Relaxed structures: Nb3MoO6

Biaxial strain was applied to Nb3MoO6 in the (0001) plane. Positive strain is tensile. The atoms and the rest of the lattice relaxed, so that the only stress is the imposed one.

Nb3MoO6 (R3), unstable to distortion according to a learned potential, relaxed in r2SCAN (VASP):
{"group": "R3", "cell": {"a": 4.882, "c": 16.435}, "sites": [["Mo", "3a", 0, 0, 0.1637], ["Nb", "3a", 0, 0, 0.3375], ["Nb", "3a", 0, 0, 0.6623], ["Nb", "3a", 0, 0, 0.8374], ["O", "9b", 0.0025, 0.3296, 0.7489], ["O", "9b", 0.0057, 0.6672, 0.9174]]}

Nb3MoO6 (R3), -0.5% biaxial strain in the (0001) plane, relaxed in r2SCAN (VASP):
{"group": "R3", "cell": {"a": 4.858, "c": 16.507}, "sites": [["Mo", "3a", 0, 0, 0.8363], ["Nb", "3a", 0, 0, 0.1627], ["Nb", "3a", 0, 0, 0.3375], ["Nb", "3a", 0, 0, 0.6626], ["O", "9b", 0.0005, 0.6724, 0.7492], ["O", "9b", 0.006, 0.3366, 0.9177]]}

Nb3MoO6 (R3), -0.5% biaxial strain in the (0001) plane, relaxed in PBEsol (VASP):
{"group": "R3", "cell": {"a": 4.827, "c": 16.404}, "sites": [["Mo", "3a", 0, 0, 0.1639], ["Nb", "3a", 0, 0, 0.3371], ["Nb", "3a", 0, 0, 0.6629], ["Nb", "3a", 0, 0, 0.837], ["O", "9b", 0.0006, 0.3378, 0.4161], ["O", "9b", 0.0006, 0.6724, 0.2502]]}

Nb3MoO6 (R3), +0.5% biaxial strain in the (0001) plane, relaxed in r2SCAN (VASP):
{"group": "R3", "cell": {"a": 4.907, "c": 16.36}, "sites": [["Mo", "3a", 0, 0, 0.1636], ["Nb", "3a", 0, 0, 0.3375], ["Nb", "3a", 0, 0, 0.6622], ["Nb", "3a", 0, 0, 0.8376], ["O", "9b", 0.0021, 0.3293, 0.749], ["O", "9b", 0.0055, 0.667, 0.9174]]}

Nb3MoO6 (R3), +0.5% biaxial strain in the (0001) plane, relaxed in PBEsol (VASP):
{"group": "R3", "cell": {"a": 4.875, "c": 16.259}, "sites": [["Mo", "3a", 0, 0, 0.1637], ["Nb", "3a", 0, 0, 0.3373], ["Nb", "3a", 0, 0, 0.6626], ["Nb", "3a", 0, 0, 0.8373], ["O", "9b", 0.0008, 0.6725, 0.2502], ["O", "9b", 0.0013, 0.338, 0.4162]]}

Nb3MoO6 (R3), +1% biaxial strain in the (0001) plane, relaxed in r2SCAN (VASP):
{"group": "R3", "cell": {"a": 4.931, "c": 16.282}, "sites": [["Mo", "3a", 0, 0, 0.1635], ["Nb", "3a", 0, 0, 0.3376], ["Nb", "3a", 0, 0, 0.662], ["Nb", "3a", 0, 0, 0.8377], ["O", "9b", 0.0017, 0.3289, 0.749], ["O", "9b", 0.0052, 0.6669, 0.9174]]}

Nb3MoO6 (R3), +1% biaxial strain in the (0001) plane, relaxed in PBEsol (VASP):
{"group": "R3", "cell": {"a": 4.9, "c": 16.182}, "sites": [["Mo", "3a", 0, 0, 0.8364], ["Nb", "3a", 0, 0, 0.1625], ["Nb", "3a", 0, 0, 0.3376], ["Nb", "3a", 0, 0, 0.6626], ["O", "9b", 0.0047, 0.3349, 0.9172], ["O", "9b", 0.0057, 0.6675, 0.4165]]}

Nb3MoO6 (R3), +1% biaxial strain in the (0001) plane, other dimensions held, relaxed in r2SCAN (VASP):
{"group": "R3", "cell": {"a": 4.931, "c": 16.437}, "sites": [["Mo", "3a", 0, 0, 0.1635], ["Nb", "3a", 0, 0, 0.3376], ["Nb", "3a", 0, 0, 0.662], ["Nb", "3a", 0, 0, 0.8376], ["O", "9b", 0.0019, 0.3277, 0.7489], ["O", "9b", 0.0067, 0.6673, 0.9175]]}

Nb3MoO6 (R3), +1% biaxial strain in the (0001) plane, other dimensions held, relaxed in PBEsol (VASP):
{"group": "R3", "cell": {"a": 4.9, "c": 16.334}, "sites": [["Mo", "3a", 0, 0, 0.8364], ["Nb", "3a", 0, 0, 0.1626], ["Nb", "3a", 0, 0, 0.3375], ["Nb", "3a", 0, 0, 0.6626], ["O", "9b", 0.006, 0.336, 0.9172], ["O", "9b", 0.0068, 0.6672, 0.4164]]}
